Relaxed structures: RbW2O6

One point defect at a time was put into RbW2O6: Rb vacancy; W vacancy; W interstitial. The perfect cell has 36 atoms. Its lattice was held, and the atoms relaxed.

A neutral Rb vacancy in RbW2O6 (Fm-3m), 36-atom cell, relaxed in PBEsol (GPAW):
{"group": "Pm-3m", "cell": {"a": 7.762}, "sites": [["O", "12i", 0, 0.2482, 0.2482], ["O", "12j", 0.2483, 0.2483, 0.5], ["Rb", "3c", 0, 0.5, 0.5], ["W", "8g", 0.2476, 0.2476, 0.2476]]}

A neutral W vacancy in RbW2O6 (Fm-3m), 36-atom cell, relaxed in PBEsol (GPAW):
{"group": "P-43m", "cell": {"a": 7.762}, "sites": [["O", "6f", 0, 0, 0.248], ["O", "6g", 0.2319, 0.5, 0.5], ["O", "12h", 0, 0.245, 0.5], ["Rb", "4e", 0.2625, 0.2625, 0.7375], ["W", "1a", 0, 0, 0], ["W", "3c", 0, 0.5, 0.5], ["W", "3d", 0, 0, 0.5]]}

A neutral W interstitial in RbW2O6 (Fm-3m), 36-atom cell, relaxed in PBEsol (GPAW):
{"group": "Pm-3m", "cell": {"a": 7.762}, "sites": [["O", "12i", 0, 0.2503, 0.2503], ["O", "12j", 0.2638, 0.2638, 0.5], ["Rb", "1a", 0, 0, 0], ["Rb", "3c", 0, 0.5, 0.5], ["W", "1b", 0.5, 0.5, 0.5], ["W", "8g", 0.2477, 0.2477, 0.2477]]}
